NbVSi2 (Cmmm)

NbVSi2 was derived from TiVSi2 (Pmm2; itself made from TiSi by substitution) by replacing Ti by Nb.

Method
The geometry is from PBE (GPAW, 550 eV cutoff) under symmetry constraints. Single-point runs followed with LAK (VASP). Values from the machine-learned potential PET-OMat-S follow a separate relaxation.

Computing times, on virtual CPUs of a shared server
Method | k-points | One run
PBE (GPAW) | 14×14×5 | 90 s on 2 CPUs
LAK (VASP) | 14×14×5 | not given
PET-OMat-S | n/a | under 1 s on 1 CPU
One run is the wall time to compute the 4-atom cell from scratch, at fixed geometry with those k-points, plus any analysis of its bands, orbitals and charges, which differs between methods.

A machine-learned potential finds that this structure, once disturbed, distorts and gains at least 40 meV per atom. The density of states is a broadened average over interpolated bands, and can be 20% or more from the value at the Fermi level itself. The Fermi velocity is from interpolated bands, which at times puts it 10 to 20% too low.

Structure
The crystal is orthorhombic, Cmmm (No. 65), with a = 3.423 Å, b = 4.495 Å, c = 7.555 Å. Its sites are Si 4l (0, 1/2, 0.264); Nb 2a (0, 0, 0); V 2d (0, 0, 1/2).

Stability
At 0 K, PET-OMat-S finds it unstable, with imaginary vibration at the zone centre (down to 103i cm⁻¹).

Properties
Formation energy (eV/atom): PBE gives −0.297, PET-OMat-S gives −0.273
Volume per atom (Å³): PBE gives 14.53, PET-OMat-S gives 14.58
Density of states at E_F (states/eV per atom): PBE gives 0.66, LAK gives 0.59
Mean Fermi velocity (10⁵ m/s): PBE gives 4.9, LAK gives 5.4

It has no band gap in PBE, and the states at the Fermi level are mainly V d and Nb d.